Relaxed structures: ZrN

Films of ZrN with (001) faces were cut to different thicknesses. Each has the bulk's composition, and bare surfaces. The in-plane lattice was held at the bulk's, and all atoms relaxed.

The (001) surface of ZrN (Fm-3m), 6.8 Å film, relaxed in PBEsol (Quantum ESPRESSO):
6
Lattice="3.2183 0 0 0 3.2183 0 0 0 17.5545" pbc="T T F"
N 1.609 1.609 6.425
Zr 0 0 6.631
N 0 0 8.777
Zr 1.609 1.609 8.777
Zr 0 0 10.923
N 1.609 1.609 11.129

The (001) surface of ZrN (Fm-3m), 11.4 Å film, relaxed in PBEsol (Quantum ESPRESSO):
10
Lattice="3.2183 0 0 0 3.2183 0 0 0 22.109" pbc="T T F"
N 1.609 1.609 6.449
Zr 0 0 6.624
N 0 0 8.783
Zr 1.609 1.609 8.782
Zr 0 0 11.054
N 1.609 1.609 11.054
N 0 0 13.326
Zr 1.609 1.609 13.327
Zr 0 0 15.485
N 1.609 1.609 15.66

The (001) surface of ZrN (Fm-3m), 15.9 Å film, relaxed in PBEsol (Quantum ESPRESSO):
14
Lattice="3.2183 0 0 0 3.2183 0 0 0 26.6635" pbc="T T F"
N 1.609 1.609 6.462
Zr 0 0 6.625
N 0 0 8.767
Zr 1.609 1.609 8.805
Zr 0 0 11.048
N 1.609 1.609 11.076
N 0 0 13.332
Zr 1.609 1.609 13.332
Zr 0 0 15.615
N 1.609 1.609 15.587
N 0 0 17.896
Zr 1.609 1.609 17.858
Zr 0 0 20.039
N 1.609 1.609 20.202

The (001) surface of ZrN (Fm-3m), 20.5 Å film, relaxed in PBEsol (Quantum ESPRESSO):
18
Lattice="3.2183 0 0 0 3.2183 0 0 0 31.2179" pbc="T T F"
N 1.609 1.609 6.471
Zr 0 0 6.636
N 0 0 8.769
Zr 1.609 1.609 8.82
Zr 0 0 11.05
N 1.609 1.609 11.092
N 0 0 13.323
Zr 1.609 1.609 13.344
Zr 0 0 15.609
N 1.609 1.609 15.609
N 0 0 17.895
Zr 1.609 1.609 17.874
N 1.609 1.609 20.126
Zr 0 0 20.168
N 0 0 22.449
Zr 1.609 1.609 22.398
Zr 0 0 24.582
N 1.609 1.609 24.747
